Relaxed structures: WMo3Te8

Biaxial strain was applied to WMo3Te8 in the (010) plane. Positive strain is tensile. Indices refer to the conventional cell of the ordered crystal (Pmm2). On the hexagonal axes of the simpler crystal in which Mo and W aren't told apart, (010) is of the type {0001}. The atoms and the rest of the lattice relaxed, so that the only stress is the imposed one.

WMo3Te8 (Pmm2), relaxed in rev-vdW-DF2 (VASP):
{"group": "Pmm2", "cell": {"a": 3.535, "b": 14.072, "c": 6.124}, "sites": [["Mo", "1a", 0, 0, 0.8332], ["Mo", "1b", 0, 0.5, 0.1676], ["Mo", "1c", 0.5, 0, 0.3332], ["Te", "2g", 0, 0.129, 0.1665], ["Te", "2g", 0, 0.3708, 0.8341], ["Te", "2h", 0.5, 0.129, 0.6665], ["Te", "2h", 0.5, 0.3706, 0.333], ["W", "1d", 0.5, 0.5, 0.6659]]}

WMo3Te8 (Pmm2), -1.6% biaxial strain in the (010) plane, relaxed in rev-vdW-DF2 (VASP):
{"group": "Pmm2", "cell": {"a": 3.478, "b": 14.191, "c": 6.026}, "sites": [["Mo", "1a", 0, 0, 0.8333], ["Mo", "1b", 0, 0.5, 0.1674], ["Mo", "1c", 0.5, 0, 0.3334], ["Te", "2g", 0, 0.1294, 0.1666], ["Te", "2g", 0, 0.3703, 0.8341], ["Te", "2h", 0.5, 0.1295, 0.6666], ["Te", "2h", 0.5, 0.3702, 0.3327], ["W", "1d", 0.5, 0.5, 0.6658]]}

WMo3Te8 (Pmm2), -0.8% biaxial strain in the (010) plane, relaxed in rev-vdW-DF2 (VASP):
{"group": "Pmm2", "cell": {"a": 3.507, "b": 14.129, "c": 6.075}, "sites": [["Mo", "1a", 0, 0, 0.8333], ["Mo", "1b", 0, 0.5, 0.1675], ["Mo", "1c", 0.5, 0, 0.3333], ["Te", "2g", 0, 0.1292, 0.1666], ["Te", "2g", 0, 0.3706, 0.8341], ["Te", "2h", 0.5, 0.1293, 0.6665], ["Te", "2h", 0.5, 0.3704, 0.3328], ["W", "1d", 0.5, 0.5, 0.6659]]}

WMo3Te8 (Pmm2), +0.8% biaxial strain in the (010) plane, relaxed in rev-vdW-DF2 (VASP):
{"group": "Pmm2", "cell": {"a": 3.563, "b": 14.014, "c": 6.173}, "sites": [["Mo", "1a", 0, 0, 0.8333], ["Mo", "1b", 0, 0.5, 0.1674], ["Mo", "1c", 0.5, 0, 0.3334], ["Te", "2g", 0, 0.1288, 0.1666], ["Te", "2g", 0, 0.3711, 0.8339], ["Te", "2h", 0.5, 0.1288, 0.6666], ["Te", "2h", 0.5, 0.3709, 0.333], ["W", "1d", 0.5, 0.5, 0.6658]]}

WMo3Te8 (Pmm2), +1.6% biaxial strain in the (010) plane, relaxed in rev-vdW-DF2 (VASP):
{"group": "Pmm2", "cell": {"a": 3.591, "b": 13.954, "c": 6.222}, "sites": [["Mo", "1a", 0, 0, 0.8332], ["Mo", "1b", 0, 0.5, 0.1676], ["Mo", "1c", 0.5, 0, 0.3331], ["Te", "2g", 0, 0.1286, 0.1665], ["Te", "2g", 0, 0.3713, 0.834], ["Te", "2h", 0.5, 0.1286, 0.6664], ["Te", "2h", 0.5, 0.3711, 0.3332], ["W", "1d", 0.5, 0.5, 0.6661]]}

WMo3Te8 (Pmm2), +1.6% biaxial strain in the (010) plane, other dimensions held, relaxed in rev-vdW-DF2 (VASP):
{"group": "Pmm2", "cell": {"a": 3.591, "b": 14.072, "c": 6.222}, "sites": [["Mo", "1a", 0, 0, 0.8335], ["Mo", "1b", 0, 0.5, 0.1672], ["Mo", "1c", 0.5, 0, 0.3334], ["Te", "2g", 0, 0.1276, 0.1668], ["Te", "2g", 0, 0.3722, 0.8336], ["Te", "2h", 0.5, 0.1276, 0.6667], ["Te", "2h", 0.5, 0.3721, 0.3329], ["W", "1d", 0.5, 0.5, 0.6658]]}
